Relaxed structures: CsBiRe2O8

Biaxial strain was applied to CsBiRe2O8 in the (0001) plane. Positive strain is tensile. The atoms and the rest of the lattice relaxed, so that the only stress is the imposed one.

CsBiRe2O8 (P-3m1), -3% biaxial strain in the (0001) plane, relaxed in r2SCAN (VASP):
{"group": "P-3m1", "cell": {"a": 5.737, "c": 9.046}, "sites": [["Bi", "1b", 0, 0, 0.5], ["Cs", "1a", 0, 0, 0], ["O", "2d", "1/3", "2/3", 0.956], ["O", "6i", 0.1663, 0.3325, 0.6931], ["Re", "2d", "1/3", "2/3", 0.7629]]}

CsBiRe2O8 (P-3m1), -3% biaxial strain in the (0001) plane, relaxed in PBEsol (VASP):
{"group": "P-3m1", "cell": {"a": 5.728, "c": 8.979}, "sites": [["Bi", "1b", 0, 0, 0.5], ["Cs", "1a", 0, 0, 0], ["O", "2d", "1/3", "2/3", 0.9593], ["O", "6i", 0.1656, 0.3312, 0.6935], ["Re", "2d", "1/3", "2/3", 0.7642]]}

CsBiRe2O8 (P-3m1), -1.5% biaxial strain in the (0001) plane, relaxed in r2SCAN (VASP):
{"group": "P-3m1", "cell": {"a": 5.826, "c": 8.865}, "sites": [["Bi", "1b", 0, 0, 0.5], ["Cs", "1a", 0, 0, 0], ["O", "2d", "1/3", "2/3", 0.9588], ["O", "6i", 0.168, 0.3359, 0.6916], ["Re", "2d", "1/3", "2/3", 0.762]]}

CsBiRe2O8 (P-3m1), -1.5% biaxial strain in the (0001) plane, relaxed in PBEsol (VASP):
{"group": "P-3m1", "cell": {"a": 5.817, "c": 8.809}, "sites": [["Bi", "1b", 0, 0, 0.5], ["Cs", "1a", 0, 0, 0], ["O", "2d", "1/3", "2/3", 0.9619], ["O", "6i", 0.1673, 0.3347, 0.6922], ["Re", "2d", "1/3", "2/3", 0.7633]]}

CsBiRe2O8 (P-3m1), +1.5% biaxial strain in the (0001) plane, relaxed in r2SCAN (VASP):
{"group": "P-3m1", "cell": {"a": 6.003, "c": 8.53}, "sites": [["Bi", "1b", 0, 0, 0.5], ["Cs", "1a", 0, 0, 0], ["O", "2d", "1/3", "2/3", 0.9632], ["O", "6i", 0.1713, 0.3426, 0.688], ["Re", "2d", "1/3", "2/3", 0.759]]}

CsBiRe2O8 (P-3m1), +1.5% biaxial strain in the (0001) plane, relaxed in PBEsol (VASP):
{"group": "P-3m1", "cell": {"a": 5.994, "c": 8.503}, "sites": [["Bi", "1b", 0, 0, 0.5], ["Cs", "1a", 0, 0, 0], ["O", "2d", "1/3", "2/3", 0.9658], ["O", "6i", 0.1708, 0.3415, 0.689], ["Re", "2d", "1/3", "2/3", 0.7604]]}

CsBiRe2O8 (P-3m1), +3% biaxial strain in the (0001) plane, relaxed in r2SCAN (VASP):
{"group": "P-3m1", "cell": {"a": 6.092, "c": 8.39}, "sites": [["Bi", "1b", 0, 0, 0.5], ["Cs", "1a", 0, 0, 0], ["O", "2d", "1/3", "2/3", 0.9641], ["O", "6i", 0.1729, 0.3458, 0.6857], ["Re", "2d", "1/3", "2/3", 0.7567]]}

CsBiRe2O8 (P-3m1), +3% biaxial strain in the (0001) plane, relaxed in PBEsol (VASP):
{"group": "P-3m1", "cell": {"a": 6.082, "c": 8.368}, "sites": [["Bi", "1b", 0, 0, 0.5], ["Cs", "1a", 0, 0, 0], ["O", "2d", "1/3", "2/3", 0.9669], ["O", "6i", 0.1724, 0.3448, 0.6871], ["Re", "2d", "1/3", "2/3", 0.7583]]}

CsBiRe2O8 (P-3m1), +3% biaxial strain in the (0001) plane, other dimensions held, relaxed in r2SCAN (VASP):
{"group": "P-3m1", "cell": {"a": 6.092, "c": 8.683}, "sites": [["Bi", "1b", 0, 0, 0.5], ["Cs", "1a", 0, 0, 0], ["O", "2d", "1/3", "2/3", 0.9508], ["O", "6i", 0.1729, 0.3458, 0.6818], ["Re", "2d", "1/3", "2/3", 0.7503]]}

CsBiRe2O8 (P-3m1), +3% biaxial strain in the (0001) plane, other dimensions held, relaxed in PBEsol (VASP):
{"group": "P-3m1", "cell": {"a": 6.082, "c": 8.647}, "sites": [["Bi", "1b", 0, 0, 0.5], ["Cs", "1a", 0, 0, 0], ["O", "2d", "1/3", "2/3", 0.9538], ["O", "6i", 0.1724, 0.3448, 0.683], ["Re", "2d", "1/3", "2/3", 0.7519]]}
